Relaxed structures: SrAlSiN3

One point defect at a time was put into SrAlSiN3: Si-on-Al antisite; Si vacancy; Al-on-Sr antisite. The perfect cell has 48 atoms. Its lattice was held, and the atoms relaxed.

A neutral Si-on-Al antisite in SrAlSiN3 (P21), 48-atom cell, spin-polarized, relaxed in r2SCAN:
48
Lattice="-2.8886 -5.1588 -4.988 2.8886 -5.1588 4.988 -8.4944 0 4.9988" pbc="T T T"
N -2.09 -5.137 -3.505
Si -3.393 -5.207 -2.42
N -3.81 -6.899 -2.033
N -0.898 -2.581 -1.475
Sr -6.173 -5.19 -0.994
Al -2.539 -7.825 -0.889
Sr -0.565 -5.18 -0.898
N -3.083 -4.379 -0.852
Si -2.541 -2.681 -0.911
N -2.668 -1.956 0.692
N -2.636 -7.031 0.799
N -8.256 -7.043 0.855
Al -8.829 -5.244 0.904
Al -3.219 -5.243 0.857
Sr -5.224 -7.748 0.996
Sr -5.275 -2.61 1.007
N -4.947 -5.167 1.492
N 0.801 -5.161 1.49
N -1.909 -9.521 1.913
N -1.885 -4.365 1.927
N -7.607 -4.346 2.088
Si -2.296 -7.817 2.325
Si -2.3 -2.658 2.302
Si -7.974 -7.804 2.403
Si -8.026 -2.656 2.426
Si -0.483 -5.227 2.6
Si -6.19 -5.224 2.687
N -0.83 -6.99 2.989
N -6.592 -6.928 3.09
N -6.664 -1.766 3.127
N -3.583 -2.58 3.428
N -9.289 -7.735 3.497
N -3.542 -7.727 3.493
Sr -3.268 -5.154 4.035
Sr 2.328 -5.15 4.063
N -0.223 -4.471 4.149
N -5.799 -9.631 4.209
Al -5.269 -7.835 4.16
N -5.792 -4.479 4.209
Al -5.286 -2.677 4.153
Al -0.338 -5.278 5.821
Sr -7.927 -7.739 5.861
N -5.405 -7.063 5.866
Al -5.942 -5.252 5.889
Sr -7.894 -2.578 5.923
N -2.043 -5.206 6.512
N -4.687 -4.346 7.029
Si -3.309 -5.228 7.681

A neutral Si-on-Al antisite in SrAlSiN3 (P21), 48-atom cell, spin-polarized, relaxed in PBEsol:
48
Lattice="-2.8822 -5.156 -4.9839 2.8822 -5.156 4.9839 -8.5056 0 5.012" pbc="T T T"
N -2.121 -5.129 -3.52
Si -3.387 -5.211 -2.378
N -3.793 -6.909 -1.974
N -0.864 -2.565 -1.459
Sr -6.221 -5.172 -0.956
Al -2.499 -7.824 -0.853
Si -2.499 -2.684 -0.871
N -3.023 -4.388 -0.826
N -2.635 -1.967 0.739
N -8.333 -7.051 0.846
N -2.609 -7.038 0.844
Sr 0.511 -7.727 0.9
Al -8.875 -5.246 0.887
Al -3.193 -5.239 0.879
Sr -5.177 -7.723 0.982
Sr -5.222 -2.587 1.001
Sr 0.541 -2.564 0.962
N -4.949 -5.144 1.46
N 0.762 -5.15 1.465
N -1.929 -9.529 1.993
N -7.627 -4.35 2.043
N -1.905 -4.38 2.008
Si -7.986 -7.802 2.384
Si -2.293 -7.821 2.379
Si -8.039 -2.654 2.403
Si -2.299 -2.669 2.356
Si -6.202 -5.227 2.641
Si -0.481 -5.234 2.634
N -0.813 -6.999 3.042
N -6.585 -6.934 3.03
N -6.66 -1.773 3.071
N -9.267 -7.717 3.527
N -3.548 -7.707 3.541
N -3.595 -2.557 3.468
Al -5.306 -7.832 4.148
Sr -9.013 -5.161 4.075
Sr -3.326 -5.137 4.068
Al -5.328 -2.676 4.141
N -5.835 -9.638 4.178
N -5.83 -4.49 4.178
N -0.156 -4.479 4.168
N -5.489 -7.073 5.848
Al -0.315 -5.272 5.84
Al -5.994 -5.256 5.868
N -2.05 -5.181 6.476
N -4.714 -4.351 6.978
Si -3.328 -5.23 7.631
Sr -6.126 -5.13 9.029

A neutral Si vacancy in SrAlSiN3 (P21), 48-atom cell, spin-polarized, relaxed in r2SCAN:
47
Lattice="-2.8886 -5.1588 -4.988 2.8886 -5.1588 4.988 -8.4944 0 4.9988" pbc="T T T"
N -2.119 -5.125 -3.565
Si -3.411 -5.194 -2.46
N -3.804 -6.865 -2.084
Al -2.589 -7.734 -0.918
Sr -6.13 -5.174 -0.928
N -3.149 -4.489 -0.893
Al -2.564 -2.707 -0.879
Sr -0.615 -5.161 -0.827
N -8.599 -4.51 -0.719
N -2.73 -1.833 0.75
N -2.649 -7.003 0.8
Al -3.272 -5.244 0.787
N -8.246 -7.095 0.898
Al -8.831 -5.283 0.947
Sr 0.532 -2.612 0.923
Sr -5.266 -7.823 0.967
Sr -5.269 -2.588 1.014
N -4.973 -5.219 1.47
N -1.952 -4.116 1.589
N -1.947 -9.53 1.889
N -7.595 -4.408 2.175
Si -2.316 -7.843 2.281
Si -2.314 -2.546 2.288
Si -7.986 -7.829 2.456
Si -7.966 -2.689 2.461
Si -6.157 -5.284 2.715
N -6.583 -6.974 3.136
N -0.998 -7.046 3.065
N -6.594 -1.827 3.176
N -3.56 -7.761 3.446
N -9.332 -7.725 3.509
N -9.339 -2.56 3.471
N -3.53 -2.545 3.48
Sr -2.932 -5.173 3.804
Sr 2.007 -5.149 3.971
Al -5.253 -7.86 4.184
N -5.581 -4.542 4.179
Al -5.229 -2.707 4.189
N -0.463 -4.222 4.377
Sr -7.921 -7.666 5.944
N -5.256 -7.122 5.882
Al -5.702 -5.303 5.855
Al -0.425 -5.249 5.904
N -7.513 -5.122 6.138
N -2.115 -5.224 6.565
N -4.695 -4.378 7.165
Si -3.318 -5.27 7.783

A neutral Si vacancy in SrAlSiN3 (P21), 48-atom cell, spin-polarized, relaxed in PBEsol:
47
Lattice="-2.8822 -5.156 -4.9839 2.8822 -5.156 4.9839 -8.5056 0 5.012" pbc="T T T"
N -2.068 -5.118 -3.488
Si -3.409 -5.169 -2.444
N -3.807 -6.833 -2.066
N -0.869 -7.757 -1.495
Al -2.621 -7.72 -0.873
Sr -6.112 -5.16 -0.942
N -3.177 -4.473 -0.863
Al -2.555 -2.711 -0.852
Sr -0.644 -5.167 -0.816
N -8.585 -4.517 -0.685
N -2.64 -6.97 0.834
Al -3.267 -5.217 0.823
N -2.735 -1.792 0.762
N -8.261 -7.111 0.92
Sr 0.5 -2.544 0.897
Sr -5.239 -7.819 0.995
Al -8.814 -5.288 0.984
Sr -5.243 -2.569 1.018
N -5 -5.226 1.452
N -1.94 -4.11 1.618
N -1.934 -9.489 1.91
N -7.596 -4.425 2.213
Si -2.258 -7.791 2.335
Si -2.306 -2.543 2.29
Si -8.007 -7.852 2.481
Si -7.967 -2.71 2.504
Si -6.16 -5.302 2.721
N -0.864 -7.029 2.989
N -6.596 -6.989 3.158
N -6.578 -1.849 3.181
N -3.539 -7.735 3.487
N -3.521 -2.542 3.501
Sr 1.623 -5.196 3.59
N -9.303 -2.603 3.563
Sr -2.86 -5.164 3.804
Al -5.238 -7.862 4.197
N -5.524 -4.562 4.165
Al -5.219 -2.713 4.202
N -0.58 -4.171 4.384
Al -5.693 -5.315 5.836
Sr -7.964 -7.746 5.881
N -5.291 -7.141 5.914
Al -0.425 -5.186 5.905
N -7.523 -5.108 6.075
N -2.124 -5.219 6.6
N -4.724 -4.403 7.187
Si -3.343 -5.28 7.815

A neutral Al-on-Sr antisite in SrAlSiN3 (P21), 48-atom cell, spin-polarized, relaxed in r2SCAN:
48
Lattice="-2.8886 -5.1588 -4.988 2.8886 -5.1588 4.988 -8.4944 0 4.9988" pbc="T T T"
N -2.095 -5.271 -3.447
Si -3.391 -5.235 -2.357
N -3.841 -6.935 -1.976
Al -2.554 -7.831 -0.9
Sr -6.222 -5.184 -0.945
N -3.045 -4.506 -0.812
Al -2.524 -2.727 -0.846
N -2.684 -7.081 0.799
N -8.291 -7.025 0.753
N -2.648 -1.933 0.809
Sr -5.197 -7.756 0.934
Al -3.191 -5.284 0.864
Al -8.893 -5.232 0.875
Sr -5.167 -2.612 0.931
Sr 0.512 -2.574 0.937
N 0.806 -5.298 1.537
N -4.922 -5.158 1.51
N -1.927 -9.558 1.99
N -1.876 -4.378 1.967
N -7.607 -4.347 1.996
Si -8.016 -7.784 2.287
Si -2.278 -7.842 2.309
Si -7.976 -2.661 2.347
Si -2.305 -2.667 2.348
Si -6.214 -5.231 2.63
Si -0.509 -5.238 2.665
N -0.829 -6.983 2.93
N -6.628 -6.924 2.976
N -6.608 -1.79 2.983
N -9.416 -7.734 3.248
N -9.395 -2.49 3.304
N -3.57 -7.733 3.494
N -3.597 -2.622 3.457
Sr -3.338 -5.17 4.025
N -5.85 -9.662 4.149
Al -5.384 -7.846 4.117
Sr -8.97 -5.415 4.135
Al -5.319 -2.681 4.094
N -5.883 -4.479 4.176
N -0.167 -4.488 4.176
N -5.559 -7.064 5.825
Al -0.296 -5.285 5.853
Al -5.949 -5.215 5.87
N -2.046 -5.195 6.457
Al -7.524 -7.225 6.623
N -4.69 -4.336 6.959
Si -3.312 -5.237 7.608
Sr -5.972 -4.794 9.308

A neutral Al-on-Sr antisite in SrAlSiN3 (P21), 48-atom cell, spin-polarized, relaxed in PBEsol:
48
Lattice="-2.8822 -5.156 -4.9839 2.8822 -5.156 4.9839 -8.5056 0 5.012" pbc="T T T"
N -2.104 -5.264 -3.47
Si -3.39 -5.235 -2.361
N -3.829 -6.936 -1.977
Al -2.55 -7.825 -0.886
Sr -6.221 -5.175 -0.942
N -3.023 -4.512 -0.815
Al -2.518 -2.725 -0.836
N -2.707 -7.082 0.813
N -8.307 -7.022 0.774
N -2.671 -1.937 0.822
Al -3.199 -5.28 0.864
Al -8.901 -5.225 0.884
Sr -5.171 -2.6 0.95
Sr -5.205 -7.743 0.952
Sr 0.52 -2.566 0.958
N 0.79 -5.296 1.509
N -4.939 -5.144 1.493
N -1.943 -9.557 2.004
N -7.624 -4.35 2.02
N -1.891 -4.381 1.976
Si -8.021 -7.781 2.309
Si -2.286 -7.84 2.322
Si -7.983 -2.66 2.367
Si -2.31 -2.669 2.359
Si -6.219 -5.231 2.633
Si -0.512 -5.24 2.657
N -0.825 -6.988 2.924
N -6.624 -6.926 2.985
N -6.602 -1.794 2.988
N -9.422 -7.722 3.274
N -9.396 -2.469 3.337
N -3.566 -7.722 3.523
N -3.591 -2.612 3.488
Sr -3.346 -5.159 4.021
Al -5.382 -7.84 4.13
Sr -8.98 -5.402 4.135
Al -5.322 -2.678 4.108
N -5.837 -9.66 4.154
N -5.874 -4.481 4.179
N -0.154 -4.491 4.17
N -5.579 -7.066 5.837
Al -0.311 -5.281 5.85
Al -5.965 -5.214 5.876
N -2.07 -5.18 6.435
Al -7.552 -7.241 6.623
N -4.71 -4.338 6.98
Si -3.321 -5.237 7.609
Sr -5.998 -4.803 9.293
